Orthorhombic SrNiRuSiGe from first principles

SrNiRuSiGe was built from SrNiRuGe2 (I-4m2) by replacing 50% of the Ge by Si in an ordered pattern.

How was it computed?
Structure relaxed by r2SCAN in our DFT code. Relaxed separately: the hybrid HSE06 (our DFT code), PBEsol (our DFT code) and the machine-learned potential PET-OMat-S.

Computing times, on virtual CPUs of a shared AMD EPYC server
Method | k-points | One run
r2SCAN (our DFT code) | 5×6×6 | 1.7 min on 1 CPU
PBEsol (our DFT code) | 5×6×6 | 73 s on 1 CPU
rSCAN (VASP) | 5×6×6 | not given
HSE06 (our DFT code) | 5×6×6 | 79 s on 6 CPUs
PET-OMat-S | n/a | under 1 s on 1 CPU
One run is the wall time to compute the 10-atom cell from scratch, at fixed geometry with those k-points, plus any analysis of its bands, orbitals and charges, which differs between methods.

The properties listed below are for a state with no moment on Ni. HSE06 tends to make a metal's bands too wide and its moments too large, so a GGA is often nearer to measurement. The density of states is a broadened average over interpolated bands, and can be 20% or more from the value at the Fermi level itself.

Where are the atoms?
The crystal is orthorhombic, C2221 (No. 20), with a = 5.727 Å, b = 10.992 Å, c = 5.727 Å. Its sites are Ni 4a (0.754, 0, 0); Ge 4b (0, 0.3817, 1/4); Si 4b (0, 0.1044, 1/4); Sr 4b (0, 0.2496, 3/4); Ru 4a (0.248, 0, 0).

What does the calculation predict?
Formation energy (eV/atom): r2SCAN gives −0.604, HSE06 gives −0.616, PBEsol gives −0.589, PET-OMat-S gives −0.550
Volume per atom (Å³): r2SCAN gives 18.03, HSE06 gives 17.84, PBEsol gives 17.40, PET-OMat-S gives 18.19
Bulk modulus (GPa): HSE06 gives 84, PBEsol gives 92, PET-OMat-S gives 78
Density of states within 0.4 eV of E_F (states/eV per atom): r2SCAN gives 0.39, HSE06 gives 0.26, PBEsol gives 0.45
Shear modulus (GPa): HSE06 gives 65, PBEsol gives 63, PET-OMat-S gives 53
Debye temperature from elasticity (K): HSE06 gives 397, PBEsol gives 392, PET-OMat-S gives 363

It has no band gap in r2SCAN. It has none in HSE06 either.

What is known of its stability?
At 0 K, r2SCAN finds no imaginary vibration at the zone centre. Its r2SCAN energy of mixing from SrNiRuGe2 and SrNiRuSi2 in the I-4m2 structure is −4 meV/atom.